Relaxed structures: Fe2Co5Ni

A uniaxial stress strained Fe2Co5Ni along [001]. Positive strain is tensile. The atoms and the rest of the lattice relaxed, so that the only stress is the imposed one.

Fe2Co5Ni (P4/mmm), spin-polarized, relaxed in MS2 (GPAW):
{"group": "P4/mmm", "cell": {"a": 2.473, "c": 14.425}, "sites": [["Co", "1a", 0, 0, 0], ["Co", "2h", 0.5, 0.5, 0.1213], ["Co", "2h", 0.5, 0.5, 0.3787], ["Fe", "2g", 0, 0, 0.2499], ["Ni", "1b", 0, 0, 0.5]]}

Fe2Co5Ni (P4/mmm), -2% uniaxial strain along [001], spin-polarized, relaxed in PBEsol (VASP):
{"group": "P4/mmm", "cell": {"a": 2.463, "c": 13.853}, "sites": [["Co", "1a", 0, 0, 0], ["Co", "2h", 0.5, 0.5, 0.1219], ["Co", "2h", 0.5, 0.5, 0.3767], ["Fe", "2g", 0, 0, 0.2491], ["Ni", "1b", 0, 0, 0.5]]}

Fe2Co5Ni (P4/mmm), -1% uniaxial strain along [001], spin-polarized, relaxed in PBEsol (VASP):
{"group": "P4/mmm", "cell": {"a": 2.453, "c": 13.995}, "sites": [["Co", "1a", 0, 0, 0], ["Co", "2h", 0.5, 0.5, 0.1219], ["Co", "2h", 0.5, 0.5, 0.3768], ["Fe", "2g", 0, 0, 0.2491], ["Ni", "1b", 0, 0, 0.5]]}

Fe2Co5Ni (P4/mmm), +1% uniaxial strain along [001], spin-polarized, relaxed in PBEsol (VASP):
{"group": "P4/mmm", "cell": {"a": 2.437, "c": 14.277}, "sites": [["Co", "1a", 0, 0, 0], ["Co", "2h", 0.5, 0.5, 0.1218], ["Co", "2h", 0.5, 0.5, 0.3769], ["Fe", "2g", 0, 0, 0.2491], ["Ni", "1b", 0, 0, 0.5]]}

Fe2Co5Ni (P4/mmm), +2% uniaxial strain along [001], spin-polarized, relaxed in PBEsol (VASP):
{"group": "P4/mmm", "cell": {"a": 2.429, "c": 14.419}, "sites": [["Co", "1a", 0, 0, 0], ["Co", "2h", 0.5, 0.5, 0.1216], ["Co", "2h", 0.5, 0.5, 0.377], ["Fe", "2g", 0, 0, 0.2489], ["Ni", "1b", 0, 0, 0.5]]}

Fe2Co5Ni (P4/mmm), +2% uniaxial strain along [001], spin-polarized, relaxed in MS2 (GPAW):
{"group": "P4/mmm", "cell": {"a": 2.451, "c": 14.756}, "sites": [["Co", "1a", 0, 0, 0], ["Co", "2h", 0.5, 0.5, 0.1212], ["Co", "2h", 0.5, 0.5, 0.3788], ["Fe", "2g", 0, 0, 0.2501], ["Ni", "1b", 0, 0, 0.5]]}

Fe2Co5Ni (P4/mmm), +2% uniaxial strain along [001], other dimensions held, spin-polarized, relaxed in PBEsol (VASP):
{"group": "P4/mmm", "cell": {"a": 2.444, "c": 14.419}, "sites": [["Co", "1a", 0, 0, 0], ["Co", "2h", 0.5, 0.5, 0.1215], ["Co", "2h", 0.5, 0.5, 0.377], ["Fe", "2g", 0, 0, 0.2489], ["Ni", "1b", 0, 0, 0.5]]}
